Tetragonal Ca2OS from first principles

Ca2OS was derived from Pb2OS (P-4m2; itself made from SnO by substitution) by replacing Pb by Ca.

How was it computed?
Structure relaxed by rev-vdW-DF2 in the program VASP. Also run on that structure: the hybrid HSE06@PBE (GPAW) and GLLB-SC (GPAW).

Computing times, on virtual CPUs of a shared server
Method | k-points | One run
rev-vdW-DF2 (VASP) | 7×7×8 | not given
GLLB-SC (GPAW) | 7×7×8 | 2.1 min on 2 CPUs
HSE06@PBE (GPAW) | 4×4×4 | 85 s on 2 CPUs
One run is the wall time to compute the 4-atom cell from scratch, at fixed geometry with those k-points, plus any analysis of its bands, orbitals and charges, which differs between methods.

A machine-learned potential finds that this structure, once disturbed, distorts and gains at least 460 meV per atom. The formation energy's elemental references include the S8 molecule.

What does the calculation predict?
Property | Method and value
Band gap (eV) | rev-vdW-DF2 gives 2.34, HSE06@PBE gives 3.98, GLLB-SC gives 4.86
Formation energy (eV/atom) | rev-vdW-DF2 gives −2.149
Volume per atom (Å³) | rev-vdW-DF2 gives 17.43
Harmonic-mean electron mass (m_e) | rev-vdW-DF2 gives 0.537, GLLB-SC gives 0.527
Harmonic-mean hole mass (m_e) | GLLB-SC gives 0.74
Highest TO phonon at Γ (cm⁻¹) | rev-vdW-DF2 gives 340

In rev-vdW-DF2 the gap is nearly direct; the valence edge is mainly O p and S p; the conduction edge is mainly Ca d.

What is known of its stability?
At 0 K, rev-vdW-DF2 finds it unstable, with imaginary vibration at the zone centre (down to 203i cm⁻¹).

Where are the atoms?
data_Ca2OS
_symmetry_space_group_name_H-M 'P-4m2'
_symmetry_Int_Tables_number 115
_cell_length_a 4.585
_cell_length_b 4.585
_cell_length_c 3.316
_cell_angle_alpha 90
_cell_angle_beta 90
_cell_angle_gamma 90
loop_
_atom_site_label
_atom_site_fract_x
_atom_site_fract_y
_atom_site_fract_z
O1 0.5 0.5 0
S1 0 0 0
Ca1 0 0.5 0.3951